Computed properties of Ge5S2Se2Te (C2/m)

The starting structure is that of GeSe (Fm-3m), with 2/5 of the Se replaced by S and 1/5 of the Se replaced by Te in one ordered arrangement.

Method
We optimised the atoms and lattice with plane-wave r2SCAN in VASP, keeping the symmetry. We then ran the hybrid HSE06 (VASP) on the result. For comparison we relaxed it with PBEsol (VASP) and the machine-learned potential PET-OMat-S.

Computing times, on virtual CPUs of a shared AMD EPYC server
Method | k-points | One run
r2SCAN (VASP) | 7×7×5 | not given
r2SCAN (GPAW) | 7×7×5 | 12 min on 8 CPUs
PBEsol (VASP) | 7×7×5 | not given
SCAN (VASP) | 7×7×5 | not given
SCAN+rVV10 (VASP) | 7×7×5 | not given
HSE06 (VASP) | 4×4×3 | not given
PET-OMat-S | n/a | under 1 s on 1 CPU
One run is the wall time to compute the 10-atom cell from scratch, at fixed geometry with those k-points, plus any analysis of its bands, orbitals and charges, which differs between methods.

A machine-learned potential finds that this structure, once disturbed, distorts and gains at least 39 meV per atom. Spin-orbit coupling is left out of the properties listed below, though the crystal holds Te. The formation energy's elemental references include the S8 molecule.

Structure
The crystal is monoclinic (C2/m). Its primitive cell in fractional coordinates:
a, b, c = 6.915, 6.915, 8.916 Å; α, β, γ = 129.63°, 129.63°, 48.26°
S 0.2189 0.2189 0.8314
S 0.7811 0.7811 0.1686
Ge 0.8798 0.8798 0.5739
Ge 0.7035 0.7035 0.8327
Ge 0.5 0.5 0
Ge 0.2965 0.2965 0.1673
Ge 0.1202 0.1202 0.4261
Se 0.6103 0.6103 0.4017
Se 0.3897 0.3897 0.5983
Te 0 0 0

Properties
Property | r2SCAN | HSE06 | PBEsol | PET-OMat-S
Band gap (eV) | 0.19 | 0.41 | 0.00 | n/a
Formation energy (eV/atom) | −0.086 | n/a | −0.186 | −0.148
Volume per atom (Å³) | 22.75 | n/a | 21.46 | 23.00

Stability
At 0 K, PET-OMat-S finds it unstable, with imaginary vibration at the zone centre (down to 137i cm⁻¹).